Hexagonal Hf2Zr2C2SeS from first principles

This crystal was derived from HfZrCS (P-6m2) by making a 1 + 1 superlattice of S and Se (0001) planes.

We optimised the atoms and lattice with plane-wave r2SCAN in our DFT code, keeping the symmetry. For comparison we relaxed it with PBEsol (our DFT code), the machine-learned potential PET-OMAD-S and N12 (VASP).

Computing times, on virtual CPUs of a shared AMD EPYC server
Method | k-points | One run
r2SCAN (our DFT code) | 13×13×3 | 63 s on 1 CPU
r2SCAN (VASP) | 13×13×3 | not given
PBEsol (our DFT code) | 13×13×3 | 40 s on 1 CPU
N12 (VASP) | 13×13×3 | not given
r2SCAN+rVV10 (VASP) | 13×13×3 | not given
HSE06 (our DFT code) | 12×12×3 | 79 s on 8 CPUs
PET-OMAD-S | n/a | under 1 s on 1 CPU
One run is the wall time to compute the 8-atom cell from scratch, at fixed geometry with those k-points, plus any analysis of its bands, orbitals and charges, which differs between methods.

The formation energy's elemental references include diamond-cubic C and the S8 molecule. N12 is a nonseparable gradient functional of the Minnesota family, fitted to molecules and solids. The density of states is a broadened average over interpolated bands, and can be 20% or more from the value at the Fermi level itself.

data_Hf2Zr2C2SeS
_symmetry_space_group_name_H-M 'P-6m2'
_symmetry_Int_Tables_number 187
_cell_length_a 3.429
_cell_length_b 3.429
_cell_length_c 12.313
_cell_angle_alpha 90
_cell_angle_beta 90
_cell_angle_gamma 120
loop_
_atom_site_label
_atom_site_fract_x
_atom_site_fract_y
_atom_site_fract_z
C1 0.6667 0.3333 0.2606
Se1 0 0 0
S1 0.3333 0.6667 0.5
Zr1 0.3333 0.6667 0.1586
Hf1 0 0 0.3535

Property | r2SCAN | PBEsol | PET-OMAD-S | N12
Formation energy (eV/atom) | −1.474 | −1.386 | −1.392 | −1.307
Volume per atom (Å³) | 15.67 | 15.22 | 15.23 | 14.91
Bulk modulus (GPa) | n/a | n/a | 161 | n/a
Density of states within 0.4 eV of E_F (states/eV per atom) | 0.21 | 0.21 | n/a | 0.21

It has no band gap in r2SCAN, and the states at the Fermi level are mainly Zr d and Hf d. It has none in HSE06 either.

At 0 K, PET-OMAD-S finds no imaginary vibration in a supercell of 32 atoms.